Relaxed structures: ZrSnO4

Hydrostatic pressure was applied to ZrSnO4. The atoms and the lattice relaxed at each pressure.

ZrSnO4 (Cmmm), relaxed in HSE06 (our DFT code):
{"group": "Cmmm", "cell": {"a": 6.784, "b": 6.85, "c": 3.208}, "sites": [["O", "4g", 0.196, 0.5, 0], ["O", "4j", 0, 0.1922, 0.5], ["Sn", "2a", 0, 0, 0], ["Zr", "2c", 0, 0.5, 0.5]]}

ZrSnO4 (Cmmm), relaxed in PBEsol (GPAW):
{"group": "Cmmm", "cell": {"a": 6.788, "b": 6.854, "c": 3.205}, "sites": [["O", "4g", 0.1953, 0.5, 0], ["O", "4j", 0, 0.1935, 0.5], ["Sn", "2a", 0, 0, 0], ["Zr", "2c", 0, 0.5, 0.5]]}

ZrSnO4 (Cmmm), relaxed in optB88-vdW (VASP):
{"group": "Cmmm", "cell": {"a": 6.848, "b": 6.915, "c": 3.241}, "sites": [["O", "4g", 0.1953, 0.5, 0], ["O", "4j", 0, 0.1938, 0.5], ["Sn", "2a", 0, 0, 0], ["Zr", "2c", 0, 0.5, 0.5]]}

ZrSnO4 (Cmmm), relaxed in rSCAN (VASP):
{"group": "Cmmm", "cell": {"a": 6.794, "b": 6.859, "c": 3.219}, "sites": [["O", "4g", 0.1964, 0.5, 0], ["O", "4j", 0, 0.1927, 0.5], ["Sn", "2a", 0, 0, 0], ["Zr", "2c", 0, 0.5, 0.5]]}

ZrSnO4 (Cmmm), relaxed in HISS (our DFT code):
{"group": "Cmmm", "cell": {"a": 6.743, "b": 6.812, "c": 3.199}, "sites": [["O", "4g", 0.197, 0.5, 0], ["O", "4j", 0, 0.1915, 0.5], ["Sn", "2a", 0, 0, 0], ["Zr", "2c", 0, 0.5, 0.5]]}

ZrSnO4 (Cmmm), relaxed in LDA (CP2K):
{"group": "Cmmm", "cell": {"a": 6.726, "b": 6.791, "c": 3.191}, "sites": [["O", "4g", 0.1957, 0.5, 0], ["O", "4j", 0, 0.1926, 0.5], ["Sn", "2a", 0, 0, 0], ["Zr", "2c", 0, 0.5, 0.5]]}

ZrSnO4 (Cmmm), at 2 GPa, relaxed in HSE06 (our DFT code):
{"group": "Cmmm", "cell": {"a": 6.758, "b": 6.824, "c": 3.203}, "sites": [["O", "4g", 0.1962, 0.5, 0], ["O", "4j", 0, 0.1923, 0.5], ["Sn", "2a", 0, 0, 0], ["Zr", "2c", 0, 0.5, 0.5]]}

ZrSnO4 (Cmmm), at 2 GPa, relaxed in PBEsol (GPAW):
{"group": "Cmmm", "cell": {"a": 6.761, "b": 6.827, "c": 3.199}, "sites": [["O", "4g", 0.1956, 0.5, 0], ["O", "4j", 0, 0.1936, 0.5], ["Sn", "2a", 0, 0, 0], ["Zr", "2c", 0, 0.5, 0.5]]}

ZrSnO4 (Cmmm), at 2 GPa, relaxed in r2SCAN (our DFT code):
{"group": "Cmmm", "cell": {"a": 6.773, "b": 6.84, "c": 3.212}, "sites": [["O", "4g", 0.1967, 0.5, 0], ["O", "4j", 0, 0.1925, 0.5], ["Sn", "2a", 0, 0, 0], ["Zr", "2c", 0, 0.5, 0.5]]}

ZrSnO4 (Cmmm), at 2 GPa, relaxed in optB88-vdW (VASP):
{"group": "Cmmm", "cell": {"a": 6.82, "b": 6.887, "c": 3.235}, "sites": [["O", "4g", 0.1956, 0.5, 0], ["O", "4j", 0, 0.1938, 0.5], ["Sn", "2a", 0, 0, 0], ["Zr", "2c", 0, 0.5, 0.5]]}

ZrSnO4 (Cmmm), at 2 GPa, relaxed in rSCAN (VASP):
{"group": "Cmmm", "cell": {"a": 6.768, "b": 6.834, "c": 3.213}, "sites": [["O", "4g", 0.1966, 0.5, 0], ["O", "4j", 0, 0.1928, 0.5], ["Sn", "2a", 0, 0, 0], ["Zr", "2c", 0, 0.5, 0.5]]}

ZrSnO4 (Cmmm), at 2 GPa, relaxed in HISS (our DFT code):
{"group": "Cmmm", "cell": {"a": 6.72, "b": 6.788, "c": 3.194}, "sites": [["O", "4g", 0.1972, 0.5, 0], ["O", "4j", 0, 0.1916, 0.5], ["Sn", "2a", 0, 0, 0], ["Zr", "2c", 0, 0.5, 0.5]]}

ZrSnO4 (Cmmm), at 2 GPa, relaxed in LDA (CP2K):
{"group": "Cmmm", "cell": {"a": 6.7, "b": 6.766, "c": 3.185}, "sites": [["O", "4g", 0.196, 0.5, 0], ["O", "4j", 0, 0.1927, 0.5], ["Sn", "2a", 0, 0, 0], ["Zr", "2c", 0, 0.5, 0.5]]}

ZrSnO4 (Cmmm), at 4 GPa, relaxed in HSE06 (our DFT code):
{"group": "Cmmm", "cell": {"a": 6.733, "b": 6.8, "c": 3.197}, "sites": [["O", "4g", 0.1964, 0.5, 0], ["O", "4j", 0, 0.1925, 0.5], ["Sn", "2a", 0, 0, 0], ["Zr", "2c", 0, 0.5, 0.5]]}

ZrSnO4 (Cmmm), at 4 GPa, relaxed in PBEsol (GPAW):
{"group": "Cmmm", "cell": {"a": 6.735, "b": 6.801, "c": 3.193}, "sites": [["O", "4g", 0.1958, 0.5, 0], ["O", "4j", 0, 0.1937, 0.5], ["Sn", "2a", 0, 0, 0], ["Zr", "2c", 0, 0.5, 0.5]]}

ZrSnO4 (Cmmm), at 4 GPa, relaxed in r2SCAN (our DFT code):
{"group": "Cmmm", "cell": {"a": 6.748, "b": 6.815, "c": 3.206}, "sites": [["O", "4g", 0.1969, 0.5, 0], ["O", "4j", 0, 0.1926, 0.5], ["Sn", "2a", 0, 0, 0], ["Zr", "2c", 0, 0.5, 0.5]]}

ZrSnO4 (Cmmm), at 4 GPa, relaxed in optB88-vdW (VASP):
{"group": "Cmmm", "cell": {"a": 6.793, "b": 6.861, "c": 3.228}, "sites": [["O", "4g", 0.1958, 0.5, 0], ["O", "4j", 0, 0.1939, 0.5], ["Sn", "2a", 0, 0, 0], ["Zr", "2c", 0, 0.5, 0.5]]}

ZrSnO4 (Cmmm), at 4 GPa, relaxed in rSCAN (VASP):
{"group": "Cmmm", "cell": {"a": 6.744, "b": 6.81, "c": 3.207}, "sites": [["O", "4g", 0.1968, 0.5, 0], ["O", "4j", 0, 0.1929, 0.5], ["Sn", "2a", 0, 0, 0], ["Zr", "2c", 0, 0.5, 0.5]]}

ZrSnO4 (Cmmm), at 4 GPa, relaxed in HISS (our DFT code):
{"group": "Cmmm", "cell": {"a": 6.698, "b": 6.765, "c": 3.189}, "sites": [["O", "4g", 0.1973, 0.5, 0], ["O", "4j", 0, 0.1917, 0.5], ["Sn", "2a", 0, 0, 0], ["Zr", "2c", 0, 0.5, 0.5]]}

ZrSnO4 (Cmmm), at 4 GPa, relaxed in LDA (CP2K):
{"group": "Cmmm", "cell": {"a": 6.675, "b": 6.742, "c": 3.179}, "sites": [["O", "4g", 0.1962, 0.5, 0], ["O", "4j", 0, 0.1927, 0.5], ["Sn", "2a", 0, 0, 0], ["Zr", "2c", 0, 0.5, 0.5]]}

ZrSnO4 (Cmmm), at 8 GPa, relaxed in HSE06 (our DFT code):
{"group": "Cmmm", "cell": {"a": 6.687, "b": 6.754, "c": 3.187}, "sites": [["O", "4g", 0.1968, 0.5, 0], ["O", "4j", 0, 0.1926, 0.5], ["Sn", "2a", 0, 0, 0], ["Zr", "2c", 0, 0.5, 0.5]]}

ZrSnO4 (Cmmm), at 8 GPa, relaxed in PBEsol (GPAW):
{"group": "Cmmm", "cell": {"a": 6.687, "b": 6.754, "c": 3.182}, "sites": [["O", "4g", 0.1961, 0.5, 0], ["O", "4j", 0, 0.1938, 0.5], ["Sn", "2a", 0, 0, 0], ["Zr", "2c", 0, 0.5, 0.5]]}

ZrSnO4 (Cmmm), at 8 GPa, relaxed in r2SCAN (our DFT code):
{"group": "Cmmm", "cell": {"a": 6.702, "b": 6.768, "c": 3.195}, "sites": [["O", "4g", 0.1972, 0.5, 0], ["O", "4j", 0, 0.1928, 0.5], ["Sn", "2a", 0, 0, 0], ["Zr", "2c", 0, 0.5, 0.5]]}

ZrSnO4 (Cmmm), at 8 GPa, relaxed in optB88-vdW (VASP):
{"group": "Cmmm", "cell": {"a": 6.743, "b": 6.811, "c": 3.217}, "sites": [["O", "4g", 0.1961, 0.5, 0], ["O", "4j", 0, 0.194, 0.5], ["Sn", "2a", 0, 0, 0], ["Zr", "2c", 0, 0.5, 0.5]]}

ZrSnO4 (Cmmm), at 8 GPa, relaxed in rSCAN (VASP):
{"group": "Cmmm", "cell": {"a": 6.699, "b": 6.764, "c": 3.196}, "sites": [["O", "4g", 0.1971, 0.5, 0], ["O", "4j", 0, 0.193, 0.5], ["Sn", "2a", 0, 0, 0], ["Zr", "2c", 0, 0.5, 0.5]]}

ZrSnO4 (Cmmm), at 8 GPa, relaxed in HISS (our DFT code):
{"group": "Cmmm", "cell": {"a": 6.655, "b": 6.722, "c": 3.179}, "sites": [["O", "4g", 0.1976, 0.5, 0], ["O", "4j", 0, 0.1919, 0.5], ["Sn", "2a", 0, 0, 0], ["Zr", "2c", 0, 0.5, 0.5]]}

ZrSnO4 (Cmmm), at 8 GPa, relaxed in LDA (CP2K):
{"group": "Cmmm", "cell": {"a": 6.628, "b": 6.697, "c": 3.168}, "sites": [["O", "4g", 0.1966, 0.5, 0], ["O", "4j", 0, 0.1927, 0.5], ["Sn", "2a", 0, 0, 0], ["Zr", "2c", 0, 0.5, 0.5]]}
